Relaxed structures: In2Ge2O7

Shear strain was applied to In2Ge2O7 between [100] and [010]. The strain is the decrease of the right angle between them, in hundredths of a radian. Only the atoms relaxed in the strained cells.

In2Ge2O7 (C2/m), relaxed in SCAN+rVV10 (VASP):
{"group": "C2/m", "cell": {"a": 6.687, "b": 8.799, "c": 4.933, "beta": 102.22}, "sites": [["Ge", "4i", 0.2353, 0, 0.4088], ["In", "4g", 0, 0.3064, 0], ["O", "2c", 0, 0, 0.5], ["O", "4i", 0.0899, 0.5, 0.2717], ["O", "8j", 0.2407, 0.1665, 0.2134]]}

In2Ge2O7 (C2/m), +1.2% shear strain between [100] and [010], relaxed in HSE06 (our DFT code):
{"group": "P-1", "cell": {"a": 4.951, "b": 5.509, "c": 5.573, "alpha": 105.89, "beta": 97.65, "gamma": 97.5}, "sites": [["Ge", "2i", 0.4053, 0.2331, 0.2339], ["In", "2i", 0.0018, 0.3093, 0.693], ["O", "1d", 0.5, 0, 0], ["O", "2i", 0.209, 0.0732, 0.4023], ["O", "2i", 0.2094, 0.4038, 0.075], ["O", "2i", 0.2745, 0.5911, 0.5906]]}

In2Ge2O7 (C2/m), +1.2% shear strain between [100] and [010], relaxed in PBEsol (our DFT code):
{"group": "P-1", "cell": {"a": 4.961, "b": 5.511, "c": 5.575, "alpha": 106.23, "beta": 97.29, "gamma": 97.15}, "sites": [["Ge", "2i", 0.4057, 0.2364, 0.2373], ["In", "2i", 0.0022, 0.3082, 0.6941], ["O", "1d", 0.5, 0, 0], ["O", "2i", 0.2117, 0.073, 0.4066], ["O", "2i", 0.212, 0.408, 0.0747], ["O", "2i", 0.2734, 0.5874, 0.5865]]}

In2Ge2O7 (C2/m), +1.2% shear strain between [100] and [010], relaxed in r2SCAN (our DFT code):
{"group": "P-1", "cell": {"a": 4.944, "b": 5.508, "c": 5.572, "alpha": 105.59, "beta": 97.58, "gamma": 97.43}, "sites": [["Ge", "2i", 0.407, 0.2335, 0.2342], ["In", "2i", 0.002, 0.3083, 0.694], ["O", "1d", 0.5, 0, 0], ["O", "2i", 0.2114, 0.0737, 0.4045], ["O", "2i", 0.2119, 0.4061, 0.0754], ["O", "2i", 0.2731, 0.5917, 0.5909]]}

In2Ge2O7 (C2/m), +1.2% shear strain between [100] and [010], relaxed in SCAN+rVV10 (VASP):
{"group": "P-1", "cell": {"a": 4.935, "b": 5.488, "c": 5.552, "alpha": 105.53, "beta": 97.39, "gamma": 97.25}, "sites": [["Ge", "2i", 0.4086, 0.236, 0.2354], ["In", "2i", 0.0057, 0.3068, 0.6942], ["O", "1d", 0.5, 0, 0], ["O", "2i", 0.2128, 0.0731, 0.4053], ["O", "2i", 0.2141, 0.4098, 0.0753], ["O", "2i", 0.2718, 0.5908, 0.5887]]}

In2Ge2O7 (C2/m), +2.4% shear strain between [100] and [010], relaxed in HSE06 (our DFT code):
{"group": "P-1", "cell": {"a": 4.951, "b": 5.477, "c": 5.605, "alpha": 105.89, "beta": 97.72, "gamma": 97.42}, "sites": [["Ge", "2i", 0.4053, 0.2326, 0.2342], ["In", "2i", 0.0036, 0.3105, 0.6942], ["O", "1d", 0.5, 0, 0], ["O", "2i", 0.2088, 0.0723, 0.4015], ["O", "2i", 0.2096, 0.4046, 0.0758], ["O", "2i", 0.2745, 0.5915, 0.5904]]}

In2Ge2O7 (C2/m), +2.4% shear strain between [100] and [010], relaxed in PBEsol (our DFT code):
{"group": "P-1", "cell": {"a": 4.961, "b": 5.48, "c": 5.607, "alpha": 106.23, "beta": 97.37, "gamma": 97.07}, "sites": [["Ge", "2i", 0.4057, 0.236, 0.2377], ["In", "2i", 0.0045, 0.3093, 0.6952], ["O", "1d", 0.5, 0, 0], ["O", "2i", 0.2115, 0.0721, 0.4059], ["O", "2i", 0.2122, 0.4087, 0.0756], ["O", "2i", 0.2734, 0.5879, 0.5862]]}

In2Ge2O7 (C2/m), +2.4% shear strain between [100] and [010], relaxed in r2SCAN (our DFT code):
{"group": "P-1", "cell": {"a": 4.944, "b": 5.476, "c": 5.604, "alpha": 105.6, "beta": 97.65, "gamma": 97.35}, "sites": [["Ge", "2i", 0.407, 0.233, 0.2346], ["In", "2i", 0.0039, 0.3094, 0.6951], ["O", "1d", 0.5, 0, 0], ["O", "2i", 0.2111, 0.0729, 0.4037], ["O", "2i", 0.2122, 0.4069, 0.0762], ["O", "2i", 0.2731, 0.5922, 0.5906]]}

In2Ge2O7 (C2/m), +2.4% shear strain between [100] and [010], relaxed in SCAN+rVV10 (VASP):
{"group": "P-1", "cell": {"a": 4.935, "b": 5.456, "c": 5.584, "alpha": 105.54, "beta": 97.47, "gamma": 97.17}, "sites": [["Ge", "2i", 0.4086, 0.2346, 0.236], ["In", "2i", 0.0041, 0.3087, 0.6966], ["O", "1d", 0.5, 0, 0], ["O", "2i", 0.2126, 0.0727, 0.4056], ["O", "2i", 0.2144, 0.4093, 0.0757], ["O", "2i", 0.2717, 0.591, 0.5892]]}

In2Ge2O7 (C2/m), +3.6% shear strain between [100] and [010], relaxed in HSE06 (our DFT code):
{"group": "P-1", "cell": {"a": 4.951, "b": 5.445, "c": 5.637, "alpha": 105.89, "beta": 97.8, "gamma": 97.35}, "sites": [["Ge", "2i", 0.4053, 0.2321, 0.2346], ["In", "2i", 0.0054, 0.3117, 0.6953], ["O", "1d", 0.5, 0, 0], ["O", "2i", 0.2085, 0.0715, 0.4007], ["O", "2i", 0.2099, 0.4053, 0.0767], ["O", "2i", 0.2746, 0.5918, 0.5902]]}

In2Ge2O7 (C2/m), +3.6% shear strain between [100] and [010], relaxed in r2SCAN (our DFT code):
{"group": "P-1", "cell": {"a": 4.944, "b": 5.444, "c": 5.636, "alpha": 105.6, "beta": 97.72, "gamma": 97.28}, "sites": [["Ge", "2i", 0.4069, 0.2326, 0.2349], ["In", "2i", 0.0059, 0.3106, 0.6962], ["O", "1d", 0.5, 0, 0], ["O", "2i", 0.2108, 0.072, 0.4029], ["O", "2i", 0.2124, 0.4077, 0.077], ["O", "2i", 0.2731, 0.5927, 0.5903]]}

In2Ge2O7 (C2/m), +3.6% shear strain between [100] and [010], relaxed in SCAN+rVV10 (VASP):
{"group": "P-1", "cell": {"a": 4.935, "b": 5.424, "c": 5.616, "alpha": 105.54, "beta": 97.54, "gamma": 97.1}, "sites": [["Ge", "2i", 0.4085, 0.2346, 0.2363], ["In", "2i", 0.0056, 0.3092, 0.6972], ["O", "1d", 0.5, 0, 0], ["O", "2i", 0.2126, 0.0722, 0.405], ["O", "2i", 0.2145, 0.4103, 0.0764], ["O", "2i", 0.2717, 0.5913, 0.589]]}
